Relaxed structures: Tl2ClBr

In Tl2ClBr, every Tl atom was replaced by Ag, In or Cs. Each began in the structure of Tl2ClBr, and the atoms and the lattice relaxed within its symmetry.

Ag2ClBr (P4/mmm), unstable to distortion according to a learned potential, relaxed in PBE (VASP):
{"group": "P4/mmm", "cell": {"a": 3.519, "c": 7.006}, "sites": [["Ag", "2g", 0, 0, 0.2585], ["Br", "1c", 0.5, 0.5, 0], ["Cl", "1d", 0.5, 0.5, 0.5]]}

Cs2ClBr (P4/mmm), relaxed in PBE (VASP):
{"group": "P4/mmm", "cell": {"a": 4.297, "c": 8.61}, "sites": [["Br", "1c", 0.5, 0.5, 0], ["Cl", "1d", 0.5, 0.5, 0.5], ["Cs", "2g", 0, 0, 0.2583]]}

Cs2ClBr (P4/mmm), held on the lattice of Tl2ClBr, relaxed in PBE (VASP):
{"group": "P4/mmm", "cell": {"a": 3.975, "c": 7.946}, "sites": [["Br", "1c", 0.5, 0.5, 0], ["Cl", "1d", 0.5, 0.5, 0.5], ["Cs", "2g", 0, 0, 0.2597]]}
